Computed properties of NaInCr2O8 (C2/m)

NaInCr2O8 was derived from NaGaCr2O8 (C2/m) by replacing Ga by In.

We optimised the atoms and lattice with plane-wave HSE06 in VASP, keeping the symmetry. We then ran local-orbital PBEsol+U (SIESTA; U = 4 eV on Cr 3d, U = 4.5 eV on Fe 3d) on the result. For comparison we relaxed it with r2SCAN (VASP).

Computing times, on virtual CPUs of a shared Intel Xeon server
Method | k-points | One run
HSE06 (VASP) | 3×3×2 | not given
r2SCAN (VASP) | 6×6×4 | not given
PBEsol+U (SIESTA) | 6×6×4 | 60 s on 4 CPUs
rSCAN (VASP) | 6×6×4 | not given
HLE17 (VASP) | 6×6×4 | not given
B3PW91 (VASP) | 3×3×2 | not given
One run is the wall time to compute the 12-atom cell from scratch, at fixed geometry with those k-points, plus any analysis of its bands, orbitals and charges, which differs between methods. Semilocal runs correct the energies, forces and stresses of HSE06 (VASP) for a coarse k-mesh, and a single run's time leaves them out.

The properties listed below are for a state with no moment on Cr. The HSE06 k-mesh is coarse, which can put its gap about 0.1 eV off.

Property | Method and value
Band gap (eV) | HSE06 gives 3.83, r2SCAN gives 2.43, PBEsol+U gives 2.52
Formation energy (eV/atom) | HSE06 gives −1.591, r2SCAN gives −1.837
Volume per atom (Å³) | HSE06 gives 14.74, r2SCAN gives 14.29
Harmonic-mean electron mass (m_e) | r2SCAN gives 2.315

In HSE06 the gap is indirect; the valence edge is mainly O p.

At 0 K, the machine-learned potential SevenNet-l3i5 finds no imaginary vibration in a supercell of 48 atoms.

The crystal is monoclinic (C2/m). Its primitive cell in extended XYZ format, in Å:
12
Lattice="-0.0219 -2.8148 4.4087 -0.0219 2.8148 4.4087 -7.127 0 0.0613" pbc="T T T"
O -4.009 0 2.135
O -3.162 0 6.744
O -6.619 0 2.43
O -0.552 0 6.448
O -2.024 -1.368 4.741
O -5.147 1.368 4.137
O -5.147 -1.368 4.137
O -2.024 1.368 4.741
Na 0 0 0
Cr -5.239 0 3.194
Cr -1.931 0 5.685
In -3.564 0 0.031

Na has 6 O at 2.42 to 2.49 Å; Cr has 4 O at 1.58 to 1.66 Å; In has 6 O at 2.15 Å.